Relaxed structures: InGaAl2As2Sb2

The amount of S in strained InGaAl2As2Sb2 was varied, by putting it in place of one Sb atom (next to 2 Al, 1 Ga and 1 In) in cells of 32 and 16 atoms. In each cell the atoms and the lattice normal to the strained plane relaxed.

InGaAl2As2Sb2 (Pm), under +1.2% of biaxial strain in the (001) plane (on the ordered crystal's own axes), relaxed in r2SCAN+D3(BJ) (GPAW):
{"group": "Pm", "cell": {"a": 7.285, "b": 4.358, "c": 7.55, "beta": 110.06}, "sites": [["Al", "1a", 0.5191, 0, 0.5054], ["Al", "1a", 0.9845, 0, 0.9947], ["As", "1a", 0.6219, 0, 0.8734], ["As", "1b", 0.6097, 0.5, 0.3713], ["Ga", "1b", 0.5136, 0.5, 0.0061], ["In", "1b", 0.9909, 0.5, 0.4973], ["Sb", "1a", 0.1344, 0, 0.3648], ["Sb", "1b", 0.126, 0.5, 0.887]]}

InGaAl2As2Sb2 (Pm), under +1.2% of biaxial strain in the (001) plane (on the ordered crystal's own axes), relaxed in LDA (SIESTA):
{"group": "Pm", "cell": {"a": 7.266, "b": 4.358, "c": 7.55, "beta": 110.1}, "sites": [["Al", "1a", 0.5197, 0, 0.506], ["Al", "1a", 0.9849, 0, 0.9948], ["As", "1a", 0.6213, 0, 0.8737], ["As", "1b", 0.6094, 0.5, 0.371], ["Ga", "1b", 0.514, 0.5, 0.0061], ["In", "1b", 0.9913, 0.5, 0.4973], ["Sb", "1a", 0.134, 0, 0.3649], ["Sb", "1b", 0.1253, 0.5, 0.8864]]}

S substituting for Sb (next to 2 Al, 1 Ga and 1 In) in InGaAl2As2Sb2 (Pm), under +1.2% of biaxial strain in the (001) plane (on the ordered crystal's own axes), 12.5% S, relaxed in PBE (GPAW):
32
Lattice="8.715 0 0 4.3575 -5.0366 6.9479 0 -10.0636 -6.9822" pbc="T T T"
Sb 2.179 -8.961 -6.06
Sb 6.536 -8.829 -6.107
Al 4.354 -12.578 -3.365
Al 8.719 -12.578 -3.365
Ga 6.536 -8.8 -3.403
Al 4.366 -5.049 -3.374
Al 8.707 -5.049 -3.374
Ga 2.179 -8.787 -3.337
As 6.536 -11.342 -2.756
As 2.179 -11.328 -2.749
As 4.398 -7.51 -2.607
As 8.675 -7.51 -2.607
In 6.536 -11.398 -0.122
In 10.894 -11.22 -0.116
Al 4.508 -7.467 -0.103
Al 8.564 -7.467 -0.103
In 6.536 -3.891 -0.099
In 2.179 -3.78 -0.115
S 6.536 -6.419 0.758
Sb 4.42 -9.918 0.912
Sb 8.653 -9.918 0.912
Sb 10.894 -6.403 0.858
Sb 4.381 -2.474 0.943
Sb 8.692 -2.474 0.943
Ga 6.536 -6.297 3.647
Ga 10.894 -6.291 3.571
As 6.536 -8.859 4.182
As 10.894 -8.864 4.214
As 4.327 -5.018 4.307
As 8.745 -5.018 4.307
Al 4.328 -5.052 6.831
Al 8.745 -5.052 6.831

S substituting for Sb (next to 2 Al, 1 Ga and 1 In) in InGaAl2As2Sb2 (Pm), under +1.2% of biaxial strain in the (001) plane (on the ordered crystal's own axes), 12.5% S, relaxed in LDA (SIESTA):
32
Lattice="8.715 0 0 4.3575 -5.0434 6.7503 0 -10.0567 -6.7685" pbc="T T T"
Sb 2.179 -8.94 -5.881
Sb 6.536 -8.829 -5.941
Ga 6.536 -8.803 -3.284
Al 4.352 -12.573 -3.239
Al 8.72 -12.573 -3.239
Ga 2.179 -8.782 -3.207
Al 4.366 -5.046 -3.248
Al 8.707 -5.046 -3.248
As 2.179 -11.318 -2.674
As 6.536 -11.333 -2.682
As 4.406 -7.513 -2.537
As 8.667 -7.513 -2.537
In 6.536 -11.388 -0.084
In 10.894 -11.23 -0.078
Al 4.496 -7.471 -0.069
Al 8.576 -7.471 -0.069
In 6.536 -3.881 -0.059
In 2.179 -3.782 -0.09
S 6.536 -6.413 0.793
Sb 10.894 -6.394 0.838
Sb 4.414 -9.926 0.881
Sb 8.659 -9.926 0.881
Sb 4.375 -2.47 0.897
Sb 8.698 -2.47 0.897
Ga 6.536 -6.312 3.493
Ga 10.894 -6.292 3.5
As 6.536 -8.855 4.047
As 10.894 -8.867 4.093
As 4.34 -5.035 4.145
As 8.732 -5.035 4.145
Al 4.338 -5.057 6.633
Al 8.735 -5.057 6.633

S substituting for Sb (next to 2 Al, 1 Ga and 1 In) in InGaAl2As2Sb2 (Pm), under +1.2% of biaxial strain in the (001) plane (on the ordered crystal's own axes), 25% S, relaxed in PBE (GPAW):
16
Lattice="-4.3575 -2.5203 -6.9613 4.3575 -2.5203 -6.9613 0 -5.0299 6.9369" pbc="T T T"
Al 0.01 -7.568 -10.304
Ga -2.179 -3.76 -10.345
Ga 2.179 -3.773 -10.34
Sb -0.041 -4.935 -6.014
Al -0.01 -5.048 -3.343
As -2.179 -3.828 -2.733
As 2.179 -3.793 -2.74
As -0.048 -7.519 -2.619
Al -4.207 -7.491 -0.111
Al -0.15 -7.491 -0.111
In -2.179 -3.78 -0.096
In 2.179 -3.828 -0.109
S -2.179 -6.415 0.733
Sb 2.179 -6.43 0.855
Sb 0.041 -2.415 0.948
As 0.048 -4.999 4.342

S substituting for Sb (next to 2 Al, 1 Ga and 1 In) in InGaAl2As2Sb2 (Pm), under +1.2% of biaxial strain in the (001) plane (on the ordered crystal's own axes), 25% S, relaxed in r2SCAN+D3(BJ) (GPAW):
16
Lattice="-4.3575 -2.5136 -6.777 4.3575 -2.5136 -6.777 0 -5.0365 6.7607" pbc="T T T"
Ga -2.179 -3.755 -10.055
Ga 2.179 -3.773 -10.054
Al 0.009 -7.555 -10.014
Sb -0.036 -4.926 -5.869
Al -0.009 -5.041 -3.237
As -2.179 -3.83 -2.668
As 2.179 -3.788 -2.671
As -0.054 -7.517 -2.57
Al -4.215 -7.492 -0.1
Al -0.142 -7.492 -0.1
In -2.179 -3.782 -0.07
In 2.179 -3.825 -0.075
S -2.179 -6.418 0.726
Sb 2.179 -6.425 0.834
Sb 0.036 -2.412 0.908
As 0.054 -5.003 4.207

S substituting for Sb (next to 2 Al, 1 Ga and 1 In) in InGaAl2As2Sb2 (Pm), under +1.2% of biaxial strain in the (001) plane (on the ordered crystal's own axes), 25% S, relaxed in LDA (SIESTA):
16
Lattice="-4.3575 -2.508 -6.7432 4.3575 -2.508 -6.7432 0 -5.0421 6.7332" pbc="T T T"
Al 0.002 -7.549 -9.955
Ga -2.179 -3.753 -10.005
Ga 2.179 -3.771 -10.007
Sb -0.037 -4.919 -5.839
Al -0.002 -5.041 -3.212
As -2.179 -3.828 -2.661
As 2.179 -3.783 -2.661
As -0.051 -7.522 -2.563
Al -4.223 -7.492 -0.09
Al -0.135 -7.492 -0.09
In -2.179 -3.778 -0.06
In 2.179 -3.82 -0.068
S -2.179 -6.409 0.748
Sb 2.179 -6.42 0.828
Sb 0.037 -2.411 0.904
As 0.051 -5.014 4.18
